Relaxed structures: NbMoN2

In NbMoN2, every Nb atom was replaced by Cr or Ta. Each began in the structure of NbMoN2, and the atoms and the lattice relaxed within its symmetry.

NbMoN2 (P-3m1), unstable to distortion according to a learned potential, relaxed in AM05 (VASP):
{"group": "P-3m1", "cell": {"a": 2.86, "c": 5.714}, "sites": [["Mo", "1b", 0, 0, 0.5], ["N", "2d", "1/3", "2/3", 0.7449], ["Nb", "1a", 0, 0, 0]]}

CrMoN2 (P-3m1), unstable to distortion according to a learned potential, relaxed in AM05 (VASP):
{"group": "P-3m1", "cell": {"a": 2.759, "c": 5.347}, "sites": [["Cr", "1a", 0, 0, 0], ["Mo", "1b", 0, 0, 0.5], ["N", "2d", "1/3", "2/3", 0.7684]]}

TaMoN2 (P-3m1), relaxed in AM05 (VASP):
{"group": "P-3m1", "cell": {"a": 2.859, "c": 5.734}, "sites": [["Mo", "1b", 0, 0, 0.5], ["N", "2d", "1/3", "2/3", 0.7474], ["Ta", "1a", 0, 0, 0]]}

CrMoN2 (P-3m1), held on the lattice of NbMoN2, spin-polarized, relaxed in PBEsol (GPAW):
{"group": "P-3m1", "cell": {"a": 2.863, "c": 5.711}, "sites": [["Cr", "1a", 0, 0, 0], ["Mo", "1b", 0, 0, 0.5], ["N", "2d", "1/3", "2/3", 0.7648]]}

CrMoN2 (P-3m1), held on the lattice of NbMoN2, spin-polarized, relaxed in AM05 (VASP) (doubtful):
{"group": "P-3m1", "cell": {"a": 2.86, "c": 5.714}, "sites": [["Cr", "1a", 0, 0, 0], ["Mo", "1b", 0, 0, 0.5], ["N", "2d", "1/3", "2/3", 0.7652]]}
